La3AlO6 (R32)

La3AlO6 was derived from In3AlO6 (R3; itself made from In2O3 by substitution) by rearranging the Al and In atoms into a pattern of space group R3, then replacing In by La.

PBEsol: plane-wave DFT (VASP), gave the structure
SevenNet-l3i5: machine-learned potential, relaxed for itself
SCAN: meta-GGA DFT (VASP), at the PBEsol geometry

Computing times, on virtual CPUs of a shared server
Method | k-points | One run
PBEsol (VASP) | 4×4×4 | 6.1 min on 2 CPUs
SCAN (VASP) | 4×4×4 | 4.7 min on 6 CPUs
SevenNet-l3i5 | n/a | 1.1 s on 1 CPU
One run is the wall time to compute the 20-atom cell from scratch, at fixed geometry with those k-points, plus any analysis of its bands, orbitals and charges, which differs between methods.

An atom moved by 1.6 Å as the cell relaxed, so its bonds may not be those that it was built with.

The crystal is trigonal, R32 (No. 155, hexagonal axes), with a = 5.895 Å, c = 29.962 Å. Its sites are O 9d (0, 0.2712, 0), 9e (0, 0.2584, 1/2), 18f (0.0496, 0.6418, 0.0875); Al 6c (0, 0, 0.4577); La 6c (0, 0, 0.0619), 6c (0, 0, 0.3572), 6c (0, 0, 0.2037). La has 6 O at 2.29 to 2.49 Å; Al has 6 O at 1.95 to 1.98 Å.

Property | Method and value
Band gap (eV) | PBEsol gives 3.59, SCAN gives 4.17
Formation energy (eV/atom) | PBEsol gives −3.323, SevenNet-l3i5 gives −3.248
Volume per atom (Å³) | PBEsol gives 15.03, SevenNet-l3i5 gives 15.65
Bulk modulus (GPa) | SevenNet-l3i5 gives 112
Harmonic-mean electron mass (m_e) | PBEsol gives 0.556
Harmonic-mean hole mass (m_e) | PBEsol gives 2.44

In PBEsol the gap is direct; the valence edge is mainly O p. The hybrid HSE06@PBE in the program GPAW has no result, as it didn't converge within the allowed steps.

At 0 K, SevenNet-l3i5 finds no imaginary vibration in a supercell of 80 atoms.